Relaxed structures: Pt2Ni2GeSi3

In Pt2Ni2GeSi3, every Pt atom was replaced by Co or Pd. Each began in the structure of Pt2Ni2GeSi3, and the atoms and the lattice relaxed within its symmetry.

Co2Ni2GeSi3 (Pm), relaxed in PBE (VASP):
{"group": "Pm", "cell": {"a": 5.277, "b": 3.197, "c": 5.854, "beta": 90.08}, "sites": [["Co", "1a", 0.5115, 0, 0.3131], ["Co", "1a", 0.9991, 0, 0.1982], ["Ge", "1b", 0.3126, 0.5, 0.0798], ["Ni", "1b", 0.4991, 0.5, 0.6902], ["Ni", "1b", 0.9916, 0.5, 0.8007], ["Si", "1a", 0.1843, 0, 0.5647], ["Si", "1a", 0.687, 0, 0.9324], ["Si", "1b", 0.8148, 0.5, 0.4208]]}

Pd2Ni2GeSi3 (Pm), relaxed in PBE (VASP):
{"group": "Pm", "cell": {"a": 5.452, "b": 3.426, "c": 6.007, "beta": 90.31}, "sites": [["Ge", "1b", 0.3247, 0.5, 0.0587], ["Ni", "1b", 0.4974, 0.5, 0.6926], ["Ni", "1b", 0.9895, 0.5, 0.7986], ["Pd", "1a", 0.504, 0, 0.3276], ["Pd", "1a", 0.9936, 0, 0.1886], ["Si", "1a", 0.1803, 0, 0.5973], ["Si", "1a", 0.689, 0, 0.8943], ["Si", "1b", 0.8215, 0.5, 0.4423]]}

Co2Ni2GeSi3 (Pm), held on the lattice of Pt2Ni2GeSi3, relaxed in PBE (VASP):
{"group": "Pm", "cell": {"a": 5.449, "b": 3.508, "c": 5.935, "beta": 90.37}, "sites": [["Co", "1a", 0.5085, 0, 0.3056], ["Co", "1a", 0.9948, 0, 0.2075], ["Ge", "1b", 0.3079, 0.5, 0.0898], ["Ni", "1b", 0.504, 0.5, 0.691], ["Ni", "1b", 0.9942, 0.5, 0.7969], ["Si", "1a", 0.1896, 0, 0.5707], ["Si", "1a", 0.6906, 0, 0.9264], ["Si", "1b", 0.8105, 0.5, 0.4122]]}
